Relaxed structures: SnO2

In SnO2, one O atom in 16 was replaced by As or Se. All runs used one cell of 24 atoms, in which the atoms and the lattice relaxed.

As substituting for O in SnO2 (P42/mnm), 1 in 16, spin-polarized, relaxed in HSE06:
24
Lattice="-4.8294 4.7474 0 -5.013 -4.9278 0 4.9212 0.0902 6.4884" pbc="T T T"
O -3.978 -0.981 1.623
O -5.705 0.921 1.641
Sn -2.452 2.386 1.589
O -1.007 0.894 1.671
O -4.042 3.708 1.683
Sn -2.423 -2.368 1.804
O -1.462 3.399 3.13
Sn -4.868 -0.037 3.235
Sn 0.054 0.053 3.248
O -3.336 1.417 3.184
O -3.427 -3.421 3.299
O -1.554 -1.438 3.353
Sn -2.331 2.47 4.678
O -1.099 -3.943 4.812
O -4.134 -1.13 4.8
O -0.784 1.012 4.841
Sn -2.544 -2.452 4.893
O 0.943 -0.891 4.859
O -1.568 -1.464 6.485
O 3.258 -1.424 6.485
Sn 4.615 -0.071 6.485
Sn 0.047 0.033 6.485
As -3.225 1.067 6.485
O 1.586 1.503 6.485

As substituting for O in SnO2 (P42/mnm), 1 in 16, spin-polarized, relaxed in PBEsol:
24
Lattice="-4.8923 4.7193 0 -5.0507 -4.8704 0 4.9715 0.0756 6.5437" pbc="T T T"
O -4.065 -1.026 1.626
Sn -2.504 2.386 1.626
O -5.703 0.974 1.653
O -0.981 0.962 1.683
O -4.138 3.662 1.704
Sn -2.456 -2.363 1.792
O -3.348 1.372 3.218
O -1.531 3.413 3.178
O -3.427 -3.423 3.319
Sn -4.93 -0.035 3.258
Sn 0.041 0.04 3.28
O -1.61 -1.382 3.359
Sn -2.377 2.432 4.746
O -4.217 -1.133 4.834
O -1.06 -3.833 4.855
Sn -2.583 -2.409 4.911
O 0.906 -0.95 4.912
O -0.732 1.05 4.884
O 3.239 -1.368 6.541
O -1.661 -1.34 6.541
Sn 0.089 0.047 6.541
Sn 4.64 -0.02 6.541
As -3.083 0.837 6.541
O 1.652 1.467 6.541

As substituting for O in SnO2 (P42/mnm), 1 in 16, spin-polarized, relaxed in r2SCAN:
24
Lattice="-4.8415 4.7421 0 -5.0217 -4.9183 0 4.9316 0.0881 6.5159" pbc="T T T"
O -3.992 -0.989 1.631
O -5.703 0.939 1.649
Sn -2.461 2.384 1.598
O -1.006 0.903 1.679
O -4.067 3.689 1.689
Sn -2.424 -2.365 1.809
O -1.473 3.408 3.141
Sn -4.881 -0.038 3.248
O -3.336 1.406 3.201
O -3.426 -3.424 3.309
Sn 0.051 0.05 3.262
O -1.563 -1.422 3.369
Sn -2.334 2.465 4.701
O -1.097 -3.927 4.831
O -4.158 -1.142 4.821
Sn -2.552 -2.447 4.911
O 0.94 -0.901 4.879
O -0.771 1.027 4.861
O -1.574 -1.449 6.513
O 3.25 -1.41 6.513
Sn 4.623 -0.065 6.513
Sn 0.051 0.032 6.513
As -3.213 1.043 6.513
O 1.597 1.491 6.513

Se substituting for O in SnO2 (P42/mnm), 1 in 16, relaxed in HSE06:
24
Lattice="-4.8233 4.7469 0 -4.9865 -4.9069 0 4.9049 0.08 6.4611" pbc="T T T"
O -6.403 -1.63 0.015
O -1.675 -1.482 0.015
Sn -0.316 -0.099 0.015
Sn -4.914 -0.046 0.015
Se -8.001 0.877 0.015
O -3.35 1.41 0.015
O -3.983 -0.964 1.635
Sn -2.473 2.391 1.6
O -1.025 0.9 1.677
O -5.681 0.977 1.671
O -4.076 3.708 1.675
Sn -2.433 -2.328 1.79
O -1.494 3.42 3.131
Sn -4.871 -0.021 3.244
Sn 0.034 0.059 3.247
O -3.334 1.433 3.223
O -3.416 -3.394 3.267
O -1.575 -1.407 3.36
Sn -2.351 2.499 4.7
O -1.106 -3.927 4.814
O -4.157 -1.118 4.816
O -0.776 1.057 4.819
Sn -2.555 -2.436 4.89
O 0.922 -0.884 4.855

Se substituting for O in SnO2 (P42/mnm), 1 in 16, relaxed in PBEsol:
24
Lattice="-4.8464 4.7609 0 -4.9996 -4.9103 0 4.923 0.0747 6.5083" pbc="T T T"
O -6.412 -1.637 0.015
O -1.695 -1.477 0.015
Sn -0.332 -0.077 0.015
Sn -4.924 -0.041 0.015
Se -7.993 0.84 0.015
O -3.354 1.409 0.015
O -3.999 -0.964 1.646
Sn -2.491 2.402 1.615
O -1.036 0.905 1.696
O -5.692 0.997 1.68
O -4.106 3.719 1.68
Sn -2.438 -2.33 1.801
O -1.507 3.437 3.152
O -3.425 -3.398 3.288
Sn -4.89 -0.017 3.267
Sn 0.033 0.058 3.271
O -3.348 1.437 3.25
O -1.584 -1.398 3.386
Sn -2.362 2.506 4.737
O -1.113 -3.93 4.842
Sn -2.568 -2.434 4.923
O -4.183 -1.117 4.857
O 0.924 -0.89 4.892
O -0.769 1.071 4.858

Se substituting for O in SnO2 (P42/mnm), 1 in 16, relaxed in r2SCAN:
24
Lattice="-4.8288 4.7464 0 -4.9939 -4.9081 0 4.9113 0.0808 6.4884" pbc="T T T"
O -6.405 -1.635 0.015
O -1.687 -1.477 0.015
Sn -0.317 -0.099 0.015
Sn -4.918 -0.049 0.015
Se -8.014 0.877 0.015
O -3.351 1.402 0.015
O -3.988 -0.968 1.644
Sn -2.478 2.39 1.607
O -1.028 0.901 1.686
O -5.68 0.989 1.678
O -4.092 3.696 1.68
Sn -2.43 -2.327 1.799
O -1.497 3.43 3.138
O -3.335 1.427 3.241
O -3.417 -3.4 3.277
Sn -4.878 -0.022 3.257
Sn 0.033 0.059 3.26
O -1.579 -1.397 3.38
Sn -2.347 2.5 4.718
O -1.11 -3.926 4.832
O -4.175 -1.132 4.838
O -0.769 1.07 4.84
Sn -2.56 -2.438 4.91
O 0.923 -0.887 4.874
